Relaxed structures: ZrIr2Cu

The amount of Au in ZrIr2Cu was varied, by putting it in place of one Ir atom in cells of 32, 16 and 8 atoms. In each cell the atoms and the lattice relaxed.

ZrIr2Cu (P4/mmm), relaxed in WC (GPAW):
{"group": "P4/mmm", "cell": {"a": 3.967, "c": 3.777}, "sites": [["Cu", "1c", 0.5, 0.5, 0], ["Ir", "2e", 0, 0.5, 0.5], ["Zr", "1a", 0, 0, 0]]}

ZrIr2Cu (P4/mmm), relaxed in mBEEF (VASP):
{"group": "P4/mmm", "cell": {"a": 3.946, "c": 3.758}, "sites": [["Cu", "1c", 0.5, 0.5, 0], ["Ir", "2e", 0, 0.5, 0.5], ["Zr", "1a", 0, 0, 0]]}

ZrIr2Cu (P4/mmm), relaxed in HSE06 (our DFT code):
{"group": "P4/mmm", "cell": {"a": 3.997, "c": 3.741}, "sites": [["Cu", "1c", 0.5, 0.5, 0], ["Ir", "2e", 0, 0.5, 0.5], ["Zr", "1a", 0, 0, 0]]}

Au substituting for Ir in ZrIr2Cu (P4/mmm), 6.25% Au, relaxed in r2SCAN (our DFT code):
{"group": "Immm", "cell": {"a": 7.991, "b": 8.059, "c": 15.038}, "sites": [["Au", "2d", 0, 0.5, 0], ["Cu", "8m", 0.2487, 0.5, 0.3743], ["Cu", "8m", 0.249, 0, 0.3737], ["Ir", "2a", 0, 0, 0], ["Ir", "2b", 0, 0.5, 0.5], ["Ir", "2c", 0, 0, 0.5], ["Ir", "4i", 0, 0, 0.2509], ["Ir", "4j", 0, 0.5, 0.2483], ["Ir", "8k", 0.25, 0.25, 0.25], ["Ir", "8n", 0.2499, 0.252, 0.5], ["Zr", "8l", 0, 0.2425, 0.1275], ["Zr", "8l", 0, 0.2503, 0.3755]]}

Au substituting for Ir in ZrIr2Cu (P4/mmm), 6.25% Au, relaxed in PBEsol (our DFT code):
{"group": "Immm", "cell": {"a": 7.922, "b": 7.984, "c": 15.04}, "sites": [["Au", "2d", 0, 0.5, 0], ["Cu", "8m", 0.2488, 0.5, 0.3743], ["Cu", "8m", 0.2491, 0, 0.3738], ["Ir", "2a", 0, 0, 0], ["Ir", "2b", 0, 0.5, 0.5], ["Ir", "2c", 0, 0, 0.5], ["Ir", "4i", 0, 0, 0.2508], ["Ir", "4j", 0, 0.5, 0.2484], ["Ir", "8k", 0.25, 0.25, 0.25], ["Ir", "8n", 0.2497, 0.2521, 0.5], ["Zr", "8l", 0, 0.243, 0.1273], ["Zr", "8l", 0, 0.2502, 0.3754]]}

Au substituting for Ir in ZrIr2Cu (P4/mmm), 6.25% Au, relaxed in HSE06 (our DFT code):
{"group": "Immm", "cell": {"a": 8.004, "b": 8.077, "c": 14.895}, "sites": [["Au", "2d", 0, 0.5, 0], ["Cu", "8m", 0.2487, 0.5, 0.3744], ["Cu", "8m", 0.2492, 0, 0.3739], ["Ir", "2a", 0, 0, 0], ["Ir", "2b", 0, 0.5, 0.5], ["Ir", "2c", 0, 0, 0.5], ["Ir", "4i", 0, 0, 0.2513], ["Ir", "4j", 0, 0.5, 0.2484], ["Ir", "8k", 0.25, 0.25, 0.25], ["Ir", "8n", 0.2495, 0.2486, 0], ["Zr", "8l", 0, 0.2417, 0.128], ["Zr", "8l", 0, 0.2504, 0.3758]]}

Au substituting for Ir in ZrIr2Cu (P4/mmm), 12.5% Au, relaxed in r2SCAN (our DFT code):
{"group": "Immm", "cell": {"a": 7.496, "b": 7.985, "c": 8.144}, "sites": [["Au", "2d", 0, 0.5, 0], ["Cu", "8n", 0.2469, 0.2497, 0.5], ["Ir", "2a", 0, 0, 0], ["Ir", "2b", 0, 0.5, 0.5], ["Ir", "2c", 0, 0, 0.5], ["Ir", "8l", 0, 0.25, 0.2521], ["Zr", "8m", 0.2447, 0, 0.2428]]}

Au substituting for Ir in ZrIr2Cu (P4/mmm), 12.5% Au, relaxed in PBEsol (our DFT code):
{"group": "Immm", "cell": {"a": 7.495, "b": 7.918, "c": 8.065}, "sites": [["Au", "2d", 0, 0.5, 0], ["Cu", "8n", 0.2471, 0.2498, 0.5], ["Ir", "2a", 0, 0, 0], ["Ir", "2b", 0, 0.5, 0.5], ["Ir", "2c", 0, 0, 0.5], ["Ir", "8l", 0, 0.2499, 0.2522], ["Zr", "8m", 0.2451, 0, 0.2432]]}

Au substituting for Ir in ZrIr2Cu (P4/mmm), 12.5% Au, relaxed in HSE06 (our DFT code):
{"group": "Immm", "cell": {"a": 7.444, "b": 7.983, "c": 8.161}, "sites": [["Au", "2d", 0, 0.5, 0], ["Cu", "8n", 0.2469, 0.2495, 0.5], ["Ir", "2a", 0, 0, 0], ["Ir", "2b", 0, 0.5, 0.5], ["Ir", "2c", 0, 0, 0.5], ["Ir", "8l", 0, 0.2507, 0.2518], ["Zr", "8m", 0.2437, 0, 0.242]]}

Au substituting for Ir in ZrIr2Cu (P4/mmm), 25% Au, relaxed in r2SCAN (our DFT code):
8
Lattice="3.9747 0 3.7436 0 4.1533 3.7436 0 -4.1533 3.7436" pbc="T T T"
Zr 0 0 0
Ir 0 -2.077 1.872
Ir 1.987 0 1.872
Au 0 2.077 1.872
Cu 1.987 -2.077 3.744
Zr 0 0 3.744
Cu 1.987 2.077 3.744
Ir 1.987 0 5.615

Au substituting for Ir in ZrIr2Cu (P4/mmm), 25% Au, relaxed in PBEsol (our DFT code):
8
Lattice="3.9446 0 3.7386 0 4.1124 3.7386 0 -4.1124 3.7386" pbc="T T T"
Zr 0 0 0
Ir 0 -2.056 1.869
Ir 1.972 0 1.869
Au 0 2.056 1.869
Cu 1.972 -2.056 3.739
Zr 0 0 3.739
Cu 1.972 2.056 3.739
Ir 1.972 0 5.608

Au substituting for Ir in ZrIr2Cu (P4/mmm), 25% Au, relaxed in WC (GPAW):
8
Lattice="3.9547 0 3.7436 0 4.1283 3.7436 0 -4.1283 3.7436" pbc="T T T"
Zr 0 0 0
Ir 0 -2.064 1.872
Ir 1.977 0 1.872
Au 0 2.064 1.872
Cu 1.977 -2.064 3.744
Zr 0 0 3.744
Cu 1.977 2.064 3.744
Ir 1.977 0 5.615

Au substituting for Ir in ZrIr2Cu (P4/mmm), 25% Au, relaxed in mBEEF (VASP):
8
Lattice="3.9351 0 3.7371 0 4.0964 3.7371 0 -4.0964 3.7371" pbc="T T T"
Zr 0 0 0
Ir 0 -2.048 1.869
Ir 1.968 0 1.869
Au 0 2.048 1.869
Cu 1.968 -2.048 3.737
Zr 0 0 3.737
Cu 1.968 2.048 3.737
Ir 1.968 0 5.606

Au substituting for Ir in ZrIr2Cu (P4/mmm), 25% Au, relaxed in HSE06 (our DFT code):
8
Lattice="3.9749 0 3.7139 0 4.1677 3.7139 0 -4.1677 3.7139" pbc="T T T"
Zr 0 0 0
Ir 0 -2.084 1.857
Ir 1.987 0 1.857
Au 0 2.084 1.857
Cu 1.987 -2.084 3.714
Zr 0 0 3.714
Cu 1.987 2.084 3.714
Ir 1.987 0 5.571
